Relaxed structures: In7GaTe2Se6

One point defect at a time was put into In7GaTe2Se6: Ga-on-Se antisite (site 6 of 6); In vacancy (site 6 of 7). The perfect cell has 48 atoms. Its lattice was held, and the atoms relaxed.

In7GaTe2Se6 (P3m1), relaxed in r2SCAN+D3(BJ):
{"group": "P3m1", "cell": {"a": 4.066, "c": 34.139}, "sites": [["Ga", "1c", "2/3", "1/3", 0.3382], ["In", "1b", "1/3", "2/3", 0.085], ["In", "1b", "1/3", "2/3", 0.1666], ["In", "1b", "1/3", "2/3", 0.5794], ["In", "1b", "1/3", "2/3", 0.6611], ["In", "1c", "2/3", "1/3", 0.4147], ["In", "1c", "2/3", "1/3", 0.8389], ["In", "1c", "2/3", "1/3", 0.9202], ["Se", "1b", "1/3", "2/3", 0.4509], ["Se", "1b", "1/3", "2/3", 0.9565], ["Se", "1c", "2/3", "1/3", 0.0488], ["Se", "1c", "2/3", "1/3", 0.2031], ["Se", "1c", "2/3", "1/3", 0.5433], ["Se", "1c", "2/3", "1/3", 0.6975], ["Te", "1b", "1/3", "2/3", 0.3012], ["Te", "1b", "1/3", "2/3", 0.7947]]}

In7GaTe2Se6 (P3m1), relaxed in rVV10:
{"group": "P3m1", "cell": {"a": 4.16, "c": 33.894}, "sites": [["Ga", "1c", "2/3", "1/3", 0.6629], ["In", "1b", "1/3", "2/3", 0.3378], ["In", "1b", "1/3", "2/3", 0.4216], ["In", "1b", "1/3", "2/3", 0.8323], ["In", "1b", "1/3", "2/3", 0.9161], ["In", "1c", "2/3", "1/3", 0.0788], ["In", "1c", "2/3", "1/3", 0.1623], ["In", "1c", "2/3", "1/3", 0.5842], ["Se", "1b", "1/3", "2/3", 0.0416], ["Se", "1b", "1/3", "2/3", 0.5473], ["Se", "1c", "2/3", "1/3", 0.3005], ["Se", "1c", "2/3", "1/3", 0.4586], ["Se", "1c", "2/3", "1/3", 0.795], ["Se", "1c", "2/3", "1/3", 0.953], ["Te", "1b", "1/3", "2/3", 0.2073], ["Te", "1b", "1/3", "2/3", 0.7007]]}

In7GaTe2Se6 (P3m1), relaxed in r2SCAN+rVV10:
{"group": "P3m1", "cell": {"a": 4.062, "c": 34.072}, "sites": [["Ga", "1c", "2/3", "1/3", 0.6619], ["In", "1b", "1/3", "2/3", 0.3389], ["In", "1b", "1/3", "2/3", 0.4207], ["In", "1b", "1/3", "2/3", 0.8333], ["In", "1b", "1/3", "2/3", 0.9151], ["In", "1c", "2/3", "1/3", 0.0797], ["In", "1c", "2/3", "1/3", 0.1612], ["In", "1c", "2/3", "1/3", 0.5853], ["Se", "1b", "1/3", "2/3", 0.0431], ["Se", "1b", "1/3", "2/3", 0.5489], ["Se", "1c", "2/3", "1/3", 0.3022], ["Se", "1c", "2/3", "1/3", 0.4571], ["Se", "1c", "2/3", "1/3", 0.7966], ["Se", "1c", "2/3", "1/3", 0.9515], ["Te", "1b", "1/3", "2/3", 0.2055], ["Te", "1b", "1/3", "2/3", 0.699]]}

A neutral Ga-on-Se antisite (site 6 of 6) in In7GaTe2Se6 (P3m1), 48-atom cell, spin-polarized, relaxed in r2SCAN+D3(BJ):
{"group": "P31m", "cell": {"a": 7.042, "c": 34.139}, "sites": [["Ga", "1a", 0, 0, 0.0645], ["Ga", "1a", 0, 0, 0.3377], ["Ga", "2b", "1/3", "2/3", 0.3375], ["In", "1a", 0, 0, 0.4142], ["In", "1a", 0, 0, 0.8381], ["In", "1a", 0, 0, 0.9191], ["In", "2b", "1/3", "2/3", 0.414], ["In", "2b", "1/3", "2/3", 0.8401], ["In", "2b", "1/3", "2/3", 0.9217], ["In", "3c", 0, 0.3331, 0.6611], ["In", "3c", 0, 0.3332, 0.5793], ["In", "3c", 0, 0.3452, 0.1658], ["In", "3c", 0, 0.3587, 0.0834], ["Se", "1a", 0, 0, 0.1983], ["Se", "1a", 0, 0, 0.5432], ["Se", "1a", 0, 0, 0.6977], ["Se", "2b", "1/3", "2/3", 0.0448], ["Se", "2b", "1/3", "2/3", 0.2046], ["Se", "2b", "1/3", "2/3", 0.5433], ["Se", "2b", "1/3", "2/3", 0.6976], ["Se", "3c", 0, 0.3285, 0.9573], ["Se", "3c", 0, 0.3336, 0.4504], ["Te", "3c", 0, 0.3328, 0.3007], ["Te", "3c", 0, 0.3363, 0.7953]]}

A neutral Ga-on-Se antisite (site 6 of 6) in In7GaTe2Se6 (P3m1), 48-atom cell, spin-polarized, relaxed in rVV10:
{"group": "P31m", "cell": {"a": 7.205, "c": 33.894}, "sites": [["Ga", "1a", 0, 0, 0.0547], ["Ga", "1a", 0, 0, 0.3367], ["Ga", "2b", "1/3", "2/3", 0.3367], ["In", "1a", 0, 0, 0.4153], ["In", "1a", 0, 0, 0.8363], ["In", "1a", 0, 0, 0.9193], ["In", "2b", "1/3", "2/3", 0.4153], ["In", "2b", "1/3", "2/3", 0.8395], ["In", "2b", "1/3", "2/3", 0.9233], ["In", "3c", 0, 0.3329, 0.6621], ["In", "3c", 0, 0.333, 0.5783], ["In", "3c", 0, 0.3384, 0.167], ["In", "3c", 0, 0.3473, 0.0822], ["Se", "1a", 0, 0, 0.203], ["Se", "1a", 0, 0, 0.5412], ["Se", "1a", 0, 0, 0.6998], ["Se", "2b", "1/3", "2/3", 0.0445], ["Se", "2b", "1/3", "2/3", 0.2059], ["Se", "2b", "1/3", "2/3", 0.5414], ["Se", "2b", "1/3", "2/3", 0.6995], ["Se", "3c", 0, 0.3257, 0.9595], ["Se", "3c", 0, 0.3334, 0.4525], ["Te", "3c", 0, 0.3332, 0.2988], ["Te", "3c", 0, 0.338, 0.7935]]}

A neutral Ga-on-Se antisite (site 6 of 6) in In7GaTe2Se6 (P3m1), 48-atom cell, spin-polarized, relaxed in r2SCAN+rVV10:
{"group": "P31m", "cell": {"a": 7.036, "c": 34.072}, "sites": [["Ga", "1a", 0, 0, 0.0641], ["Ga", "1a", 0, 0, 0.3378], ["Ga", "2b", "1/3", "2/3", 0.3375], ["In", "1a", 0, 0, 0.4144], ["In", "1a", 0, 0, 0.8379], ["In", "1a", 0, 0, 0.919], ["In", "2b", "1/3", "2/3", 0.4142], ["In", "2b", "1/3", "2/3", 0.84], ["In", "2b", "1/3", "2/3", 0.9217], ["In", "3c", 0, 0.3331, 0.6611], ["In", "3c", 0, 0.3331, 0.5792], ["In", "3c", 0, 0.3453, 0.1659], ["In", "3c", 0, 0.3588, 0.0834], ["Se", "1a", 0, 0, 0.1986], ["Se", "1a", 0, 0, 0.5428], ["Se", "1a", 0, 0, 0.698], ["Se", "2b", "1/3", "2/3", 0.0446], ["Se", "2b", "1/3", "2/3", 0.2049], ["Se", "2b", "1/3", "2/3", 0.5429], ["Se", "2b", "1/3", "2/3", 0.6978], ["Se", "3c", 0, 0.3282, 0.9575], ["Se", "3c", 0, 0.3336, 0.4508], ["Te", "3c", 0, 0.3328, 0.3005], ["Te", "3c", 0, 0.3365, 0.795]]}

A neutral In vacancy (site 6 of 7) in In7GaTe2Se6 (P3m1), 48-atom cell, spin-polarized, relaxed in r2SCAN+D3(BJ):
{"group": "P31m", "cell": {"a": 7.042, "c": 34.139}, "sites": [["Ga", "3c", 0, 0.6672, 0.3274], ["In", "1a", 0, 0, 0.1249], ["In", "1a", 0, 0, 0.5787], ["In", "1a", 0, 0, 0.6608], ["In", "2b", "1/3", "2/3", 0.0835], ["In", "2b", "1/3", "2/3", 0.1655], ["In", "2b", "1/3", "2/3", 0.5787], ["In", "2b", "1/3", "2/3", 0.6608], ["In", "3c", 0, 0.6643, 0.8473], ["In", "3c", 0, 0.6657, 0.9291], ["In", "3c", 0, 0.666, 0.4042], ["Se", "1a", 0, 0, 0.4405], ["Se", "1a", 0, 0, 0.9648], ["Se", "2b", "1/3", "2/3", 0.4408], ["Se", "2b", "1/3", "2/3", 0.966], ["Se", "3c", 0, 0.6667, 0.5422], ["Se", "3c", 0, 0.6667, 0.6975], ["Se", "3c", 0, 0.7129, 0.1867], ["Se", "3c", 0, 0.714, 0.0632], ["Te", "1a", 0, 0, 0.2903], ["Te", "1a", 0, 0, 0.8037], ["Te", "2b", "1/3", "2/3", 0.2902], ["Te", "2b", "1/3", "2/3", 0.8025]]}

A neutral In vacancy (site 6 of 7) in In7GaTe2Se6 (P3m1), 48-atom cell, spin-polarized, relaxed in rVV10:
{"group": "P31m", "cell": {"a": 7.205, "c": 33.894}, "sites": [["Ga", "3c", 0, 0.6677, 0.3277], ["In", "1a", 0, 0, 0.1254], ["In", "1a", 0, 0, 0.5771], ["In", "1a", 0, 0, 0.6615], ["In", "2b", "1/3", "2/3", 0.082], ["In", "2b", "1/3", "2/3", 0.167], ["In", "2b", "1/3", "2/3", 0.5771], ["In", "2b", "1/3", "2/3", 0.6615], ["In", "3c", 0, 0.6648, 0.8449], ["In", "3c", 0, 0.6661, 0.929], ["In", "3c", 0, 0.6662, 0.4068], ["Se", "1a", 0, 0, 0.4442], ["Se", "1a", 0, 0, 0.9659], ["Se", "2b", "1/3", "2/3", 0.4444], ["Se", "2b", "1/3", "2/3", 0.9669], ["Se", "3c", 0, 0.6667, 0.5397], ["Se", "3c", 0, 0.6667, 0.6992], ["Se", "3c", 0, 0.7126, 0.1893], ["Se", "3c", 0, 0.7143, 0.0611], ["Te", "1a", 0, 0, 0.2894], ["Te", "1a", 0, 0, 0.8002], ["Te", "2b", "1/3", "2/3", 0.2896], ["Te", "2b", "1/3", "2/3", 0.7993]]}

A neutral In vacancy (site 6 of 7) in In7GaTe2Se6 (P3m1), 48-atom cell, spin-polarized, relaxed in r2SCAN+rVV10:
{"group": "P31m", "cell": {"a": 7.036, "c": 34.072}, "sites": [["Ga", "3c", 0, 0.6671, 0.3276], ["In", "1a", 0, 0, 0.125], ["In", "1a", 0, 0, 0.5783], ["In", "1a", 0, 0, 0.6605], ["In", "2b", "1/3", "2/3", 0.0834], ["In", "2b", "1/3", "2/3", 0.1656], ["In", "2b", "1/3", "2/3", 0.5783], ["In", "2b", "1/3", "2/3", 0.6605], ["In", "3c", 0, 0.6644, 0.8473], ["In", "3c", 0, 0.6657, 0.9291], ["In", "3c", 0, 0.6659, 0.4046], ["Se", "1a", 0, 0, 0.4411], ["Se", "1a", 0, 0, 0.9651], ["Se", "2b", "1/3", "2/3", 0.4414], ["Se", "2b", "1/3", "2/3", 0.9663], ["Se", "3c", 0, 0.6667, 0.5416], ["Se", "3c", 0, 0.6667, 0.6974], ["Se", "3c", 0, 0.7132, 0.1869], ["Se", "3c", 0, 0.7144, 0.063], ["Te", "1a", 0, 0, 0.2903], ["Te", "1a", 0, 0, 0.8034], ["Te", "2b", "1/3", "2/3", 0.2902], ["Te", "2b", "1/3", "2/3", 0.8023]]}
